Computed properties of Zr6RuAlC4 (P-6m2)

This crystal was built from Ti6RuAlC4 (P-6m2; itself made from Ti3AlC2 by substitution) by replacing Ti by Zr.

How was it computed?
Our DFT code relaxed the cell in r2SCAN, with our DFT code's soft PAW datasets, plane waves to 500 eV, Gaussian smearing of 0.1 eV. A copy was also relaxed with PBEsol (our DFT code).

Computing times, on virtual CPUs of a shared AMD EPYC server
Method | k-points | One run
r2SCAN (our DFT code) | 13×13×2 | 98 s on 1 CPU
PBEsol (our DFT code) | 13×13×2 | 67 s on 1 CPU
SCAN+rVV10 (VASP) | 13×13×2 | not given
LAK (VASP) | 13×13×2 | not given
HSE06 (our DFT code) | 12×12×2 | 71 s on 8 CPUs
One run is the wall time to compute the 12-atom cell from scratch, at fixed geometry with those k-points, plus any analysis of its bands, orbitals and charges, which differs between methods.

The formation energy's elemental references include diamond-cubic C. The resistivity is only the part that phonons cause in a perfect, ordered crystal, by the Boltzmann equation with harmonic phonons and no thermal expansion. In tests, half of 74 compounds measured 1.1 to 2 times r2SCAN's value, or 1.2 to 2.1 times PBEsol's, in part from their defects. A quarter measured more, carbides often several times as much, and a few about a third less than was computed. The mean over directions is the inverse of the mean conductivity, and is near a polycrystal's value.

Where are the atoms?
The crystal is hexagonal (P-6m2). Its primitive cell in extended XYZ format, in Å:
12
Lattice="3.313 0 0 -1.6565 2.8691 0 0 0 19.4242" pbc="T T T"
C 0 1.913 3.588
C 1.656 0.956 13.015
C 0 1.913 15.836
C 1.656 0.956 6.409
Al 0 0 0
Zr 1.656 0.956 2.388
Zr 0 1.913 11.763
Zr 0 1.913 7.661
Zr 1.656 0.956 17.036
Zr 0 0 5.001
Zr 0 0 14.423
Ru 0 0 9.712

What is known of its stability?
At 0 K, PBEsol finds no imaginary vibration in a supercell of 600 atoms.

What does the calculation predict?
Property | r2SCAN | PBEsol
Formation energy (eV/atom) | −0.832 | −0.738
Volume per atom (Å³) | 15.39 | 15.01
Resistivity from phonons at 300 K (mean over directions), in μΩ cm | n/a | 48.3
Bulk modulus (GPa) | n/a | 173

It has no band gap in r2SCAN, and the states at the Fermi level are mainly Zr d and Ru d. It has none in HSE06 either.